Computed properties of Fe2AsPTe2 (P-1)

This crystal was built from FePS (P21/c) by replacing S by Te, then replacing 50% of the P by As in an ordered pattern.

Structure relaxed by HSE06 in a DFT program. Relaxed separately: r2SCAN and the machine-learned potential MACE-MPA-0.

Computing times, on virtual CPUs of a shared AMD EPYC server
Method | k-points | One run
HSE06 | 3×3×3 | 64 s on 2 CPUs
r2SCAN | 5×5×5 | 1.7 min on 1 CPU
r2SCAN+rVV10 | 5×5×5 | 54 s on 2 CPUs
HSEsol | 3×3×3 | 57 s on 2 CPUs
MACE-MPA-0 | n/a | under 1 s on 1 CPU
One run is the wall time to compute the 12-atom cell from scratch, at fixed geometry with those k-points, plus any analysis of its bands, orbitals and charges, which differs between methods. Semilocal runs correct the energies, forces and stresses of HSE06 and HSEsol for a coarse k-mesh, and a single run's time leaves them out.

The properties listed below are for a state with no moment on Fe. Spin-orbit coupling is left out of the properties listed below, though the crystal holds Te. The formation energy's elemental references include orthorhombic P. The HSE06 k-mesh is coarse, which can put its gap about 0.05 eV off.

The crystal is triclinic, P-1 (No. 2), with a = 6.022 Å, b = 6.075 Å, c = 6.085 Å, α = 66.0°, β = 89.3°, γ = 89.4°. Its sites are P 2i (0.142, 0.360, 0.337); As 2i (0.646, 0.645, 0.165); Te 2i (0.627, 0.154, 0.635), 2i (0.877, 0.160, 0.139); Fe 2i (0.483, 0.288, 0.211), 2i (0.008, 0.292, 0.699).

At 0 K, HSE06 finds no imaginary vibration at the zone centre. Its HSE06 energy of mixing from FePTe and FeAsTe in the P21/c structure is +8 meV/atom.

Band gap (eV): HSE06 gives 1.71, r2SCAN gives 0.97
Formation energy (eV/atom): HSE06 gives −0.031, r2SCAN gives −0.166, MACE-MPA-0 gives −0.259
Volume per atom (Å³): HSE06 gives 16.94, r2SCAN gives 17.26, MACE-MPA-0 gives 17.13
Bulk modulus (GPa): MACE-MPA-0 gives 68
Shear modulus (GPa): MACE-MPA-0 gives 74
Debye temperature from elasticity (K): MACE-MPA-0 gives 393

In HSE06 the gap is indirect. The hybrid HSEsol in a DFT program disagrees on the bulk modulus, giving 139 GPa. PBEsol in a DFT program disagrees on the bulk modulus, giving 136 GPa.